NaLiAgBi (F-43m)

This crystal was derived from NaLiAgSb (F-43m) by replacing Sb by Bi.

The geometry is from PBEsol (VASP, 520 eV cutoff) under symmetry constraints. Values from the machine-learned potential PET-MAD-S 1.6, r2SCAN (VASP) and PBEsol+D3(BJ) (GPAW) follow a separate relaxation.

Computing times, on virtual CPUs of a shared Intel Xeon server
Method | k-points | One run
PBEsol (VASP) | 10×10×10 | not given
PBEsol+D3(BJ) (GPAW) | 10×10×10 | 48 s on 2 CPUs
r2SCAN (VASP) | 10×10×10 | not given
TASK (VASP) | 10×10×10 | not given
HSE06 (VASP) | 10×10×10 | not given
PET-MAD-S 1.6 | n/a | under 1 s on 1 CPU
One run is the wall time to compute the 4-atom cell from scratch, at fixed geometry with those k-points, plus any analysis of its bands, orbitals and charges, which differs between methods. HSE06 (VASP) takes its exact exchange from every second k-point along each axis.

The density of states is a broadened average over interpolated bands, and can be 20% or more from the value at the Fermi level itself.

Formation energy (eV/atom): PBEsol gives −0.306, PET-MAD-S 1.6 gives −0.358, r2SCAN gives −0.372, PBEsol+D3(BJ) gives −0.348
Volume per atom (Å³): PBEsol gives 20.93, PET-MAD-S 1.6 gives 21.42, r2SCAN gives 21.35, PBEsol+D3(BJ) gives 19.57
Bulk modulus (GPa): PBEsol gives 41, PET-MAD-S 1.6 gives 38
Density of states at E_F (states/eV per atom): PBEsol gives 0.05, r2SCAN gives 0.01, PBEsol+D3(BJ) gives 0.04
Shear modulus (GPa): PBEsol gives 21, PET-MAD-S 1.6 gives 18
Debye temperature from elasticity (K): PBEsol gives 209, PET-MAD-S 1.6 gives 196
Highest phonon at Γ (cm⁻¹): PBEsol gives 245, PET-MAD-S 1.6 gives 236

It has no band gap in PBEsol. It has none in HSE06 either.

At 0 K, PBEsol finds no imaginary vibration at the zone centre.

Cubic, F-43m (No. 216), with a = 6.944 Å
Li 4c (1/4, 1/4, 1/4)
Na 4a (0, 0, 0)
Ag 4d (1/4, 1/4, 3/4)
Bi 4b (0, 0, 1/2)